Relaxed structures: GaSe

In GaSe, one Se atom in 14 (site 1 of 2) was replaced by Mg or Cr. All runs used one cell of 28 atoms, in which the atoms and the lattice relaxed.

Mg substituting for Se (site 1 of 2) in GaSe (R3m), 1 in 14, relaxed in r2SCAN+D3(BJ):
{"group": "R3", "cell": {"a": 9.927, "c": 23.41}, "sites": [["Ga", "3a", 0, 0, 0.0504], ["Ga", "3a", 0, 0, 0.1527], ["Ga", "9b", 0.0411, 0.8398, 0.8159], ["Ga", "9b", 0.0418, 0.8149, 0.7103], ["Ga", "9b", 0.1427, 0.4241, 0.1454], ["Ga", "9b", 0.1483, 0.4278, 0.0418], ["Mg", "3a", 0, 0, 0.9101], ["Se", "3a", 0, 0, 0.6539], ["Se", "9b", 0.0522, 0.8094, 0.5244], ["Se", "9b", 0.0535, 0.8118, 0.3264], ["Se", "9b", 0.1409, 0.421, 0.8618], ["Se", "9b", 0.1514, 0.4361, 0.6608]]}

Mg substituting for Se (site 1 of 2) in GaSe (R3m), 1 in 14, relaxed in rVV10:
{"group": "R3", "cell": {"a": 10.192, "c": 23.614}, "sites": [["Ga", "3a", 0, 0, 0.4172], ["Ga", "3a", 0, 0, 0.5206], ["Ga", "9b", 0.0519, 0.2421, 0.0921], ["Ga", "9b", 0.054, 0.2382, 0.1972], ["Ga", "9b", 0.1479, 0.7081, 0.5289], ["Ga", "9b", 0.1708, 0.7082, 0.4213], ["Mg", "3a", 0, 0, 0.6608], ["Se", "3a", 0, 0, 0.9196], ["Se", "9b", 0.0476, 0.2292, 0.5781], ["Se", "9b", 0.051, 0.2445, 0.3747], ["Se", "9b", 0.1435, 0.7184, 0.7122], ["Se", "9b", 0.1458, 0.7202, 0.9135]]}

Mg substituting for Se (site 1 of 2) in GaSe (R3m), 1 in 14, relaxed in r2SCAN+rVV10:
{"group": "R3", "cell": {"a": 9.931, "c": 23.434}, "sites": [["Ga", "3a", 0, 0, 0.8473], ["Ga", "3a", 0, 0, 0.9496], ["Ga", "9b", 0.052, 0.2426, 0.5212], ["Ga", "9b", 0.0538, 0.2387, 0.6249], ["Ga", "9b", 0.1482, 0.7084, 0.9564], ["Ga", "9b", 0.173, 0.7078, 0.8509], ["Mg", "3a", 0, 0, 0.0899], ["Se", "3a", 0, 0, 0.3462], ["Se", "9b", 0.0485, 0.2306, 0.0058], ["Se", "9b", 0.0533, 0.2457, 0.8048], ["Se", "9b", 0.1427, 0.7188, 0.1421], ["Se", "9b", 0.1452, 0.7201, 0.3404]]}

Cr substituting for Se (site 1 of 2) in GaSe (R3m), 1 in 14, spin-polarized, relaxed in r2SCAN+D3(BJ):
{"group": "R3", "cell": {"a": 9.891, "c": 23.148}, "sites": [["Cr", "3a", 0, 0, 0.0974], ["Ga", "3a", 0, 0, 0.8486], ["Ga", "3a", 0, 0, 0.9519], ["Ga", "9b", 0.053, 0.2435, 0.5208], ["Ga", "9b", 0.0537, 0.2406, 0.6253], ["Ga", "9b", 0.1493, 0.7104, 0.9557], ["Ga", "9b", 0.1731, 0.7081, 0.8491], ["Se", "3a", 0, 0, 0.3458], ["Se", "9b", 0.0498, 0.2319, 0.0075], ["Se", "9b", 0.0526, 0.2443, 0.8035], ["Se", "9b", 0.1435, 0.72, 0.1407], ["Se", "9b", 0.1439, 0.72, 0.3402]]}

Cr substituting for Se (site 1 of 2) in GaSe (R3m), 1 in 14, spin-polarized, relaxed in rVV10:
{"group": "R3", "cell": {"a": 10.163, "c": 23.164}, "sites": [["Cr", "3a", 0, 0, 0.6677], ["Ga", "3a", 0, 0, 0.4188], ["Ga", "3a", 0, 0, 0.5239], ["Ga", "9b", 0.0527, 0.2431, 0.0919], ["Ga", "9b", 0.0544, 0.2407, 0.1986], ["Ga", "9b", 0.1489, 0.71, 0.5272], ["Ga", "9b", 0.1725, 0.7084, 0.4179], ["Se", "3a", 0, 0, 0.9187], ["Se", "9b", 0.0497, 0.2303, 0.5812], ["Se", "9b", 0.0498, 0.2423, 0.3731], ["Se", "9b", 0.1437, 0.7206, 0.9139], ["Se", "9b", 0.1445, 0.719, 0.7107]]}

Cr substituting for Se (site 1 of 2) in GaSe (R3m), 1 in 14, spin-polarized, relaxed in r2SCAN+rVV10:
{"group": "R3", "cell": {"a": 9.897, "c": 23.155}, "sites": [["Cr", "3a", 0, 0, 0.0456], ["Ga", "3a", 0, 0, 0.1909], ["Ga", "3a", 0, 0, 0.2944], ["Ga", "9b", 0.0415, 0.8398, 0.9604], ["Ga", "9b", 0.0437, 0.8159, 0.8538], ["Ga", "9b", 0.1429, 0.4232, 0.2887], ["Ga", "9b", 0.1465, 0.4261, 0.1841], ["Se", "3a", 0, 0, 0.7969], ["Se", "9b", 0.0534, 0.8106, 0.4691], ["Se", "9b", 0.0534, 0.8102, 0.6689], ["Se", "9b", 0.1416, 0.4224, 0.0062], ["Se", "9b", 0.1513, 0.4349, 0.8019]]}
